Hexagonal TaAuAl from first principles

TaAuAl was built from NbAuAl (P63/mmc) by replacing Nb by Ta.

How was it computed?
We optimised the atoms and lattice with plane-wave r2SCAN in our DFT code, keeping the symmetry. For comparison we relaxed it with the hybrid HSE06 (our DFT code), PBEsol (our DFT code) and the machine-learned potential SevenNet-l3i5.

Computing times, on virtual CPUs of a shared AMD EPYC server
Method | k-points | One run
r2SCAN (our DFT code) | 10×10×6 | 44 s on 1 CPU
r2SCAN (VASP) | 10×10×6 | not given
PBEsol (our DFT code) | 10×10×6 | 25 s on 1 CPU
r2SCAN+SOC (VASP) | 10×10×6 | not given
r2SCAN+rVV10 (VASP) | 10×10×6 | not given
r2SCAN-L (VASP) | 10×10×6 | not given
HSE06 (our DFT code) | 8×8×5 | 37 s on 4 CPUs
HSE12 (our DFT code) | 8×8×5 | 41 s on 4 CPUs
RPA@PBEsol (VASP) | n/a | not given
SevenNet-l3i5 | n/a | under 1 s on 1 CPU
One run is the wall time to compute the 6-atom cell from scratch, at fixed geometry with those k-points, plus any analysis of its bands, orbitals and charges, which differs between methods. The RPA's time for a cell covers about twenty starts of its program, on the primitive cell and several k-meshes, which count as one run.

HSE06 tends to make a metal's bands too wide and its moments too large, so a GGA is often nearer to measurement. The density of states is a broadened average over interpolated bands, and can be 20% or more from the value at the Fermi level itself.

Where are the atoms?
data_TaAuAl
_symmetry_space_group_name_H-M 'P63/mmc'
_symmetry_Int_Tables_number 194
_cell_length_a 4.437
_cell_length_b 4.437
_cell_length_c 5.818
_cell_angle_alpha 90
_cell_angle_beta 90
_cell_angle_gamma 120
loop_
_atom_site_label
_atom_site_fract_x
_atom_site_fract_y
_atom_site_fract_z
Al1 0.6667 0.3333 0.25
Ta1 0 0 0
Au1 0.3333 0.6667 0.25

What does the calculation predict?
Formation energy (eV/atom): r2SCAN gives −0.218, HSE06 gives −0.227, PBEsol gives −0.228, SevenNet-l3i5 gives −0.282
Volume per atom (Å³): r2SCAN gives 16.53, HSE06 gives 16.54, PBEsol gives 16.33, SevenNet-l3i5 gives 16.80
Bulk modulus (GPa): HSE06 gives 183, PBEsol gives 184, SevenNet-l3i5 gives 185
Density of states at E_F (states/eV per atom): r2SCAN gives 0.58, HSE06 gives 0.33, PBEsol gives 0.65
Shear modulus (GPa): HSE06 gives 83, PBEsol gives 77, SevenNet-l3i5 gives 38
Debye temperature from elasticity (K): HSE06 gives 322, PBEsol gives 311, SevenNet-l3i5 gives 222

It has no band gap in r2SCAN, and the states at the Fermi level are mainly Ta d. It has none in HSE06 or HSE12 either.

What is known of its stability?
At 0 K, r2SCAN finds no imaginary vibration at the zone centre. The RPA's numerical error is about 5 meV per atom in a crystal with a clear gap and 15 in one without (40 in a magnetic metal), or at times three times that, so it doesn't resolve smaller differences. In RPA@PBEsol (VASP), at the r2SCAN geometry and so with some strain energy, this crystal's formation energy from the elements is −0.221 eV/atom.